Relaxed structures: PbZrO3

In PbZrO3, every Pb atom was replaced by Ge, Sr or Ba. Each began in the structure of PbZrO3, and the atoms and the lattice relaxed within its symmetry.

GeZrO3 (Amm2), unstable to distortion according to a learned potential, relaxed in PBEsol:
{"group": "Amm2", "cell": {"a": 3.983, "b": 5.788, "c": 6.066}, "sites": [["Ge", "2a", 0, 0, 0.9005], ["O", "2a", 0, 0, 0.5895], ["O", "4e", 0.5, 0.2259, 0.807], ["Zr", "2b", 0.5, 0, 0.503]]}

SrZrO3 (Amm2), unstable to distortion according to a learned potential, relaxed in PBEsol:
{"group": "Amm2", "cell": {"a": 4.12, "b": 5.826, "c": 5.899}, "sites": [["O", "2a", 0, 0, 0.5418], ["O", "4e", 0.5, 0.2391, 0.7863], ["Sr", "2a", 0, 0, 0.9795], ["Zr", "2b", 0.5, 0, 0.5131]]}

BaZrO3 (Cmmm), held on the lattice of PbZrO3, relaxed in PBEsol:
{"group": "Cmmm", "cell": {"a": 5.862, "b": 5.995, "c": 4.115}, "sites": [["Ba", "2b", 0, 0.5, 0], ["O", "2a", 0, 0, 0], ["O", "4f", 0.25, 0.25, 0.5], ["Zr", "2d", 0, 0, 0.5]]}
